Computed properties of ZrAgGa (P-6m2)

ZrAgGa was modelled from ZrAgAl (P-6m2) by replacing Al by Ga.

Method
Our DFT code relaxed the cell in r2SCAN, with our DFT code's soft PAW datasets, plane waves to 500 eV, Gaussian smearing of 0.1 eV. A copy was also relaxed with PBEsol (our DFT code).

Computing times, on virtual CPUs of a shared Intel Xeon server
Method | k-points | One run
r2SCAN (our DFT code) | 9×9×12 | 58 s on 1 CPU
r2SCAN (VASP) | 9×9×12 | not given
PBEsol (our DFT code) | 9×9×12 | 29 s on 1 CPU
TPSS (VASP) | 9×9×12 | not given
r2SCAN-L (VASP) | 9×9×12 | not given
HSE06 (our DFT code) | 7×7×10 | 94 s on 2 CPUs
One run is the wall time to compute the 3-atom cell from scratch, at fixed geometry with those k-points, plus any analysis of its bands, orbitals and charges, which differs between methods.

The plasma energy is the unscreened one, from the bands' slopes on the Fermi surface, which was sampled on a fine grid of its own, and not on the k-mesh. It is not the plasmon's energy, which is shifted by transitions between bands. Among metals that have been measured, Drude fits to optical data mostly come within 10% of such values for simple and noble metals. They are up to about 40% lower for transition metals and their compounds, and lower still for strongly correlated ones. The mean over directions is a root mean square, and can be far from the value in any one direction: here the values in the basal plane and along c differ by a factor of up to 1.6. The product ρλ of resistivity and mean free path follows from the Fermi surface alone, which was sampled on a fine grid of its own, and not on the k-mesh. It assumes one mean free path λ for all electrons, and gives neither ρ nor λ by itself. The smaller it is, the less resistivity a thin film's or wire's surfaces add. As a guide to real films it is rough: among metals that have been measured, fits to resistivity against thickness match it for some, and are larger for most, at times tenfold. The mean over directions is a harmonic one, and can be far from the value in any one direction: here the values in the basal plane and along c differ by a factor of up to 2.3.

Structure
The crystal is hexagonal (P-6m2). Its primitive cell in POSCAR format:
ZrAgGa
1.0
4.4859 0 0
-2.2429 3.8849 0
0 0 3.146
Ga Zr Ag
1 1 1
Direct
0.6667 0.3333 0.5
0 0 0
0.3333 0.6667 0.5

Properties
Formation energy (eV/atom): r2SCAN gives −0.363, PBEsol gives −0.391
Volume per atom (Å³): r2SCAN gives 18.27, PBEsol gives 17.78
Drude plasma energy (mean over directions), in eV: r2SCAN gives 4.03, PBEsol gives 4.14
Resistivity times mean free path, ρλ (mean over directions), in 10⁻¹⁶ Ω m²: r2SCAN gives 14.5, PBEsol gives 12.3

It has no band gap in r2SCAN, and the states at the Fermi level are mainly Zr d. It has none in HSE06 either.

Stability
At 0 K, PBEsol finds an imaginary vibration in a supercell of 108 atoms, which may only come from too few k-points.